Relaxed structures: W3B

One point defect at a time was put into W3B: B vacancy; W vacancy (11-fold site); H interstitial. The perfect cell has 24 atoms. Its lattice was held, and the atoms relaxed.

W3B (Cmcm), relaxed in r2SCAN (VASP):
{"group": "Cmcm", "cell": {"a": 3.127, "b": 9.224, "c": 7.385}, "sites": [["B", "4c", 0, 0.2445, 0.75], ["W", "4c", 0, 0.0607, 0.25], ["W", "8f", 0, 0.356, 0.0575]]}

W3B (Cmcm), relaxed in PBEsol (Quantum ESPRESSO):
{"group": "Cmcm", "cell": {"a": 3.102, "b": 9.219, "c": 7.34}, "sites": [["B", "4c", 0, 0.2458, 0.75], ["W", "4c", 0, 0.0613, 0.25], ["W", "8f", 0, 0.3565, 0.0576]]}

A neutral B vacancy in W3B (Cmcm), 24-atom cell, relaxed in r2SCAN (VASP):
{"group": "Amm2", "cell": {"a": 7.385, "b": 9.38, "c": 9.224}, "sites": [["B", "2b", 0.5, 0, 0.5753], ["B", "4d", 0, 0.1704, 0.5866], ["B", "4e", 0.5, 0.1661, 0.0823], ["W", "2a", 0, 0, 0.3945], ["W", "2b", 0.5, 0, 0.2781], ["W", "4c", 0.1905, 0, 0.6893], ["W", "4c", 0.3099, 0, 0.978], ["W", "4d", 0, 0.1684, 0.8894], ["W", "4e", 0.5, 0.1684, 0.7719], ["W", "8f", 0.188, 0.1623, 0.1881], ["W", "8f", 0.3068, 0.1676, 0.4793]]}

A neutral B vacancy in W3B (Cmcm), 24-atom cell, relaxed in PBEsol (Quantum ESPRESSO):
{"group": "Amm2", "cell": {"a": 7.34, "b": 9.305, "c": 9.219}, "sites": [["B", "2b", 0.5, 0, 0.5765], ["B", "4d", 0, 0.1704, 0.5853], ["B", "4e", 0.5, 0.1659, 0.0831], ["W", "2a", 0, 0, 0.395], ["W", "2b", 0.5, 0, 0.2768], ["W", "4c", 0.1907, 0, 0.6896], ["W", "4c", 0.3096, 0, 0.9774], ["W", "4d", 0, 0.1678, 0.8902], ["W", "4e", 0.5, 0.1684, 0.7712], ["W", "8f", 0.188, 0.1623, 0.1888], ["W", "8f", 0.3069, 0.1678, 0.4788]]}

A neutral W vacancy (11-fold site) in W3B (Cmcm), 24-atom cell, relaxed in r2SCAN (VASP):
23
Lattice="4.69 4.6122 0 -4.69 4.6122 0 0 0 7.3854" pbc="T T T"
W 0.012 3.277 0.418
W 3.114 3.277 0.418
W 0.028 0.501 1.836
B -1.578 2.39 1.805
W -1.591 5.113 1.836
W 1.563 5.239 1.803
B 0.015 7.002 1.805
B 1.563 2.331 1.853
W -3.127 3.302 3.246
W -0.007 3.274 3.279
W 3.133 3.274 3.279
W -0.003 5.92 4.091
W 3.13 5.92 4.091
W -3.127 5.956 4.113
B 1.563 6.89 5.503
B -0.006 2.21 5.562
W -1.596 4.063 5.584
W 1.563 4.053 5.558
B -1.557 6.822 5.562
W 0.033 8.675 5.584
W -3.127 5.892 7.002
W 0.081 6.011 6.986
W 3.045 6.011 6.986

A neutral W vacancy (11-fold site) in W3B (Cmcm), 24-atom cell, relaxed in PBEsol (Quantum ESPRESSO):
23
Lattice="4.6523 4.6094 0 -4.6523 4.6094 0 0 0 7.34" pbc="T T T"
W 0.017 3.278 0.417
W 3.084 3.278 0.417
W 0.022 0.503 1.819
B 1.551 2.311 1.843
B -1.568 2.384 1.797
W -1.573 5.113 1.819
W 1.551 5.229 1.806
B 0.017 6.993 1.797
W -3.102 3.309 3.234
W -0.006 3.276 3.258
W 3.108 3.276 3.258
W -3.102 5.944 4.087
W -0.004 5.914 4.065
W 3.106 5.914 4.065
B -0.009 2.225 5.525
W 1.551 4.044 5.518
B -1.542 6.834 5.525
B 1.551 6.892 5.456
W -1.579 4.056 5.555
W 0.028 8.665 5.555
W 0.083 6.009 6.944
W 3.018 6.009 6.944
W -3.102 5.887 6.951

A neutral H interstitial in W3B (Cmcm), 24-atom cell, relaxed in r2SCAN (VASP):
{"group": "C2/m", "cell": {"a": 9.224, "b": 9.38, "c": 7.385, "beta": 90.0}, "sites": [["B", "4i", 0.2481, 0, 0.7499], ["B", "8j", 0.244, 0.3335, 0.7499], ["H", "2c", 0, 0, 0.5], ["W", "4i", 0.0651, 0, 0.2418], ["W", "4i", 0.1424, 0.5, 0.5572], ["W", "4i", 0.143, 0.5, 0.943], ["W", "8j", 0.0612, 0.3324, 0.2495], ["W", "8j", 0.1442, 0.1668, 0.9404], ["W", "8j", 0.1445, 0.1664, 0.557]]}

A neutral H interstitial in W3B (Cmcm), 24-atom cell, relaxed in PBEsol (Quantum ESPRESSO):
{"group": "C2/m", "cell": {"a": 9.219, "b": 9.305, "c": 7.34, "beta": 90.0}, "sites": [["B", "4i", 0.249, 0, 0.7501], ["B", "8j", 0.2453, 0.3335, 0.7499], ["H", "2c", 0, 0, 0.5], ["W", "4i", 0.0653, 0, 0.2418], ["W", "4i", 0.1421, 0.5, 0.5573], ["W", "4i", 0.1427, 0.5, 0.9429], ["W", "8j", 0.0616, 0.3325, 0.2495], ["W", "8j", 0.1437, 0.1669, 0.9404], ["W", "8j", 0.144, 0.1665, 0.5573]]}
